Crystal record: Pu4Se3S (Pm-3m)

This crystal was modelled from PuSe (Fm-3m) by replacing 25% of the Se by S in an ordered pattern.

PBEsol: plane-wave DFT (our DFT code), gave the structure
PBEsol+SOC: plane-wave DFT (VASP), at the PBEsol geometry

Computing times, on virtual CPUs of a shared AMD EPYC server
Method | k-points | One run
PBEsol (our DFT code) | 7×7×7 | 1.8 min on 1 CPU
PBEsol+SOC (VASP) | 7×7×7 | not given
r2SCAN (our DFT code) | 7×7×7 | 2.2 min on 2 CPUs
One run is the wall time to compute the 8-atom cell from scratch, at fixed geometry with those k-points, plus any analysis of its bands, orbitals and charges, which differs between methods.

The formation energy's elemental references include the S8 molecule. In compounds of U, Np and Pu the orbital moment opposes the spin and is usually the larger, so a spin moment doesn't compare with a measured moment. Several 5f metals to which DFT gives moments, such as δ-Pu and UAl2, really have no magnetic order. Spin-orbit coupling is strong in a 5f shell, and a method leaves it out unless its name or settings say otherwise. Energies that count from Pu use its fcc form with parallel spins, and not the stable α phase. PBEsol: Without a Hubbard U, the 5f levels lie too near the Fermi level, and PBEsol's volumes for magnetic 5f compounds are typically 4 to 5% below the measured ones. PBEsol+SOC: Without a Hubbard U, the 5f levels lie too near the Fermi level. Bulk Pu4Se3S was computed with parallel spins. At its relaxed geometry under PBEsol, the lower of two antiparallel starts ends about 30 meV per magnetic atom higher, and no other order was tried.

Formation energy (eV/atom): PBEsol gives −1.755
Spin moment per atom (μB): PBEsol gives 2.84, PBEsol+SOC gives 2.52
Volume per atom (Å³): PBEsol gives 23.32
Bulk modulus (GPa): PBEsol gives 79

It has no band gap in PBEsol, and the states at the Fermi level are mainly Pu f. r2SCAN in our DFT code disagrees on the volume per atom, giving 25.38 Å³.

At 0 K, PBEsol finds no imaginary vibration at the zone centre. Its PBEsol energy of mixing from PuSe and PuS in the Fm-3m structure is +21 meV/atom.

data_Pu4Se3S
_symmetry_space_group_name_H-M 'Pm-3m'
_symmetry_Int_Tables_number 221
_cell_length_a 5.714
_cell_length_b 5.714
_cell_length_c 5.714
_cell_angle_alpha 90
_cell_angle_beta 90
_cell_angle_gamma 90
loop_
_atom_site_label
_atom_site_fract_x
_atom_site_fract_y
_atom_site_fract_z
S1 0.5 0.5 0.5
Se1 0 0 0.5
Pu1 0 0 0
Pu2 0 0.5 0.5